Computed properties of PdAu3In (P3m1)

The starting structure is that of Au3In2 (P-3m1), with 1/2 of the In replaced by Pd in one ordered arrangement.

The geometry is from r2SCAN (VASP, 500 eV cutoff) under symmetry constraints. Values from PBE (GPAW) and the machine-learned potential PET-OMat-S follow a separate relaxation.

Computing times, on virtual CPUs of a shared server
Method | k-points | One run
r2SCAN (VASP) | 9×9×6 | not given
r2SCAN (GPAW) | 9×9×6 | 2.6 min on 4 CPUs
PBE (GPAW) | 9×9×6 | 95 s on 2 CPUs
SCAN (VASP) | 9×9×6 | not given
PET-OMat-S | n/a | under 1 s on 1 CPU
One run is the wall time to compute the 5-atom cell from scratch, at fixed geometry with those k-points, plus any analysis of its bands, orbitals and charges, which differs between methods.

A machine-learned potential finds that this structure, once disturbed, distorts and gains at least 58 meV per atom. The density of states is a broadened average over interpolated bands, and can be 20% or more from the value at the Fermi level itself.

Property | r2SCAN | PBE | PET-OMat-S
Formation energy (eV/atom) | −0.121 | −0.095 | −0.116
Volume per atom (Å³) | 19.78 | 20.48 | 20.33
Density of states at E_F (states/eV per atom) | 0.33 | 0.36 | n/a

It has no band gap in r2SCAN.

At 0 K, PET-OMat-S finds almost no stiffness against one strain.

Trigonal, P3m1 (No. 156), with a = 4.492 Å, c = 5.659 Å
Pd 1a (0, 0, 0.649)
In 1b (1/3, 2/3, 0.376)
Au 1b (1/3, 2/3, 0.850), 1a (0, 0, 0.164), 1c (2/3, 1/3, 0.961)